Relaxed structures: Al2NP

In Al2NP, one P atom in 9 was replaced by C or S. All runs used one cell of 36 atoms, in which the atoms and the lattice relaxed.

C substituting for P in Al2NP (P3m1), 1 in 9, relaxed in PBE (VASP):
{"group": "R3m", "cell": {"a": 10.301, "c": 17.269}, "sites": [["Al", "3a", 0, 0, 0.2368], ["Al", "3a", 0, 0, 0.5702], ["Al", "3a", 0, 0, 0.8784], ["Al", "9b", 0.0978, 0.1955, 0.7132], ["Al", "9b", 0.1089, 0.2178, 0.0343], ["Al", "9b", 0.1091, 0.5545, 0.0396], ["Al", "18c", 0.0006, 0.331, 0.5696], ["C", "3a", 0, 0, 0.7611], ["N", "9b", 0.1092, 0.2184, 0.6003], ["N", "9b", 0.1103, 0.2207, 0.925], ["N", "9b", 0.1109, 0.5554, 0.9302], ["P", "3a", 0, 0, 0.1006], ["P", "3a", 0, 0, 0.4337], ["P", "18c", 0.004, 0.3355, 0.7656]]}

S substituting for P in Al2NP (P3m1), 1 in 9, relaxed in PBE (VASP):
{"group": "R3m", "cell": {"a": 10.464, "c": 17.428}, "sites": [["Al", "3a", 0, 0, 0.2343], ["Al", "3a", 0, 0, 0.5672], ["Al", "3a", 0, 0, 0.9077], ["Al", "9b", 0.1074, 0.5537, 0.3723], ["Al", "9b", 0.1103, 0.5552, 0.7055], ["Al", "9b", 0.1105, 0.2211, 0.3712], ["Al", "18c", 0.001, 0.3334, 0.2357], ["N", "9b", 0.1096, 0.2192, 0.5973], ["N", "9b", 0.1104, 0.2207, 0.9289], ["N", "9b", 0.111, 0.2219, 0.2621], ["P", "3a", 0, 0, 0.0972], ["P", "3a", 0, 0, 0.4312], ["P", "18c", 0, 0.3351, 0.0986], ["S", "3a", 0, 0, 0.765]]}
